Relaxed structures: B2NP

One point defect at a time was put into B2NP: B vacancy (next to 1 N); B vacancy (next to 3 N and 1 P); P-on-B antisite (next to 3 N and 1 P). The perfect cell has 28 atoms. Its lattice was held, and the atoms relaxed.

A neutral B vacancy (next to 1 N) in B2NP (R3m), 28-atom cell, relaxed in PBE (GPAW):
{"group": "R3", "cell": {"a": 7.713, "c": 14.476}, "sites": [["B", "3a", 0, 0, 0.5115], ["B", "9b", 0.0424, 0.2392, 0.1787], ["B", "9b", 0.0571, 0.2461, 0.6522], ["B", "9b", 0.1443, 0.7263, 0.9865], ["B", "9b", 0.1521, 0.7073, 0.5095], ["N", "3a", 0, 0, 0.866], ["N", "9b", 0.0458, 0.2396, 0.5449], ["N", "9b", 0.1476, 0.7261, 0.8796], ["P", "3a", 0, 0, 0.3755], ["P", "9b", 0.0387, 0.2069, 0.0445], ["P", "9b", 0.1451, 0.7231, 0.374]]}

A neutral B vacancy (next to 3 N and 1 P) in B2NP (R3m), 28-atom cell, relaxed in PBE (GPAW):
{"group": "R3", "cell": {"a": 7.713, "c": 14.476}, "sites": [["B", "3a", 0, 0, 0.4126], ["B", "9b", 0.033, 0.2317, 0.6092], ["B", "9b", 0.0511, 0.2452, 0.0737], ["B", "9b", 0.1492, 0.7111, 0.4127], ["B", "9b", 0.1661, 0.7321, 0.9389], ["N", "3a", 0, 0, 0.3061], ["N", "9b", 0.0398, 0.4294, 0.6418], ["N", "9b", 0.1397, 0.703, 0.3075], ["P", "3a", 0, 0, 0.8185], ["P", "9b", 0.0524, 0.2402, 0.4733], ["P", "9b", 0.1459, 0.7169, 0.8009]]}

A neutral P-on-B antisite (next to 3 N and 1 P) in B2NP (R3m), 28-atom cell, relaxed in PBE (GPAW):
{"group": "R3", "cell": {"a": 7.713, "c": 14.476}, "sites": [["B", "3a", 0, 0, 0.4142], ["B", "9b", 0.0281, 0.2208, 0.6078], ["B", "9b", 0.051, 0.2499, 0.0792], ["B", "9b", 0.1409, 0.7126, 0.417], ["B", "9b", 0.1712, 0.7285, 0.936], ["N", "3a", 0, 0, 0.3045], ["N", "9b", 0.0417, 0.4304, 0.6386], ["N", "9b", 0.1432, 0.7033, 0.3083], ["P", "3a", 0, 0, 0.803], ["P", "3a", 0, 0, 0.9548], ["P", "9b", 0.0494, 0.2347, 0.472], ["P", "9b", 0.1481, 0.7146, 0.7989]]}
